Relaxed structures: Sr4HgPb2

Films of Sr4HgPb2 were cut with (0001), (11-20) or (10-11) faces. Each has the bulk's composition, and bare surfaces. Indices refer to the conventional cell of the ordered crystal (R-3m). The in-plane lattice was held at the bulk's, and all atoms relaxed.

The (0001) surface of Sr4HgPb2 (R-3m), 9.2 Å film, relaxed in r2SCAN:
7
Lattice="5.7168 0 0 -2.8584 4.9509 0 0 0 19.8433" pbc="T T F"
Sr 0 3.301 6.518
Pb 0 0 7.472
Sr 2.858 1.65 8.793
Hg 0 3.301 9.922
Sr 0 0 11.05
Pb 2.858 1.65 12.372
Sr 0 3.301 13.326

The (0001) surface of Sr4HgPb2 (R-3m), 9.2 Å film, relaxed in PBEsol:
7
Lattice="5.6524 0 0 -2.8262 4.8951 0 0 0 19.8433" pbc="T T F"
Sr 0 3.263 6.562
Pb 0 0 7.511
Sr 2.826 1.632 8.809
Hg 0 3.263 9.922
Sr 0 0 11.034
Pb 2.826 1.632 12.332
Sr 0 3.263 13.282

The (11-20) surface of Sr4HgPb2 (R-3m), 8.5 Å film, relaxed in r2SCAN:
21
Lattice="9.8975 0.0036 0 -3.3054 9.3339 0 0 0 18.6528" pbc="T T F"
Pb 1.762 2.27 6.446
Pb 4.83 7.068 6.446
Sr 8.416 1.18 6.494
Sr 4.917 3.651 6.494
Sr 1.675 5.686 6.494
Sr -1.824 8.158 6.494
Hg -1.653 4.667 6.758
Hg 0 0 9.326
Sr 3.295 1.138 9.326
Pb 6.607 2.395 9.326
Sr 0.121 3.417 9.326
Sr 6.471 5.921 9.326
Pb -0.015 6.942 9.326
Sr 3.297 8.199 9.326
Hg -1.653 4.667 11.894
Sr 8.416 1.18 12.159
Pb 1.762 2.27 12.207
Sr 4.917 3.651 12.159
Sr 1.675 5.686 12.159
Pb 4.83 7.068 12.207
Sr -1.824 8.158 12.159

The (11-20) surface of Sr4HgPb2 (R-3m), 8.5 Å film, relaxed in PBEsol:
21
Lattice="9.7758 0 0 -3.2682 9.2286 0 0 0 18.6528" pbc="T T F"
Sr 8.307 1.176 6.521
Pb 1.742 2.235 6.458
Sr 4.869 3.606 6.509
Sr 1.639 5.622 6.509
Pb 4.766 6.994 6.458
Sr -1.799 8.053 6.521
Hg -1.634 4.614 6.878
Hg 0 0 9.326
Sr 3.266 1.124 9.326
Pb 6.557 2.382 9.326
Sr 0.163 3.372 9.326
Sr 6.344 5.857 9.326
Pb -0.049 6.847 9.326
Sr 3.242 8.104 9.326
Hg -1.634 4.614 11.775
Sr 8.307 1.176 12.132
Sr 4.869 3.606 12.144
Sr 1.639 5.622 12.144
Sr -1.799 8.053 12.132
Pb 1.742 2.235 12.195
Pb 4.766 6.994 12.195

The (10-11) surface of Sr4HgPb2 (R-3m), 9.6 Å film, relaxed in r2SCAN:
14
Lattice="9.8975 0.003 0 -1.6527 5.4727 0 0 0 21.4265" pbc="T T F"
Sr 6.956 5.087 6.671
Pb 1.7 0.513 7.368
Sr 4.921 1.486 7.689
Hg 8.458 2.554 8.105
Sr 1.633 3.479 8.93
Pb 4.92 4.472 9.389
Sr 8.229 5.471 10.283
Sr 6.605 1.995 11.143
Pb 0.017 2.991 12.038
Sr 3.304 3.984 12.497
Hg 6.376 4.911 13.322
Sr 1.668 0.504 13.738
Pb 4.89 1.477 14.059
Sr 7.878 2.379 14.755

The (10-11) surface of Sr4HgPb2 (R-3m), 9.6 Å film, relaxed in PBEsol:
14
Lattice="9.7758 0 0 -1.6341 5.411 0 0 0 21.4265" pbc="T T F"
Sr 6.893 5.034 6.714
Pb 1.722 0.52 7.37
Sr 4.905 1.481 7.697
Hg 8.322 2.513 8.279
Sr 1.628 3.444 8.939
Pb 4.9 4.432 9.406
Sr 0.013 0.004 10.261
Sr 6.495 1.961 11.165
Pb -0.026 2.944 12.02
Sr 3.245 3.932 12.488
Hg 6.327 4.863 13.148
Sr 1.603 0.484 13.73
Pb 4.786 1.445 14.057
Sr 7.756 2.342 14.713
